Relaxed structures: ZrO2

In ZrO2, one O atom in 16 was replaced by P or Cl. All runs used one cell of 24 atoms, in which the atoms and the lattice relaxed.

P substituting for O in ZrO2 (P42/nmc), 1 in 16, spin-polarized, relaxed in PBEsol (VASP):
24
Lattice="0 4.9036 4.9036 0.0099 -5.5504 5.5504 5.2293 5.222 -0.3184" pbc="T T T"
P 1.961 1.213 1.235
O 3.542 3.593 1.205
O 1.507 3.866 3.485
O 1.426 -1.369 3.816
O 4.138 3.516 3.835
O 3.542 6.146 3.758
O 0.914 1.311 3.931
O 3.611 0.833 4.271
Zr 5.233 5.078 4.743
Zr 2.424 2.473 4.877
Zr 2.481 -2.644 5.092
O 0.914 3.419 6.04
O 0.98 -1.603 6.401
O 1.691 0.964 6.387
O 3.611 3.08 6.518
O 4.361 5.77 6.484
O 4.487 0.536 6.815
Zr 5.233 7.511 7.176
Zr 2.597 -0.349 7.7
Zr 2.87 4.554 7.701
Zr 0.089 -2.931 7.844
O 0.98 0.95 8.954
O 4.147 3.247 9.007
Zr 0.089 -0.493 10.282
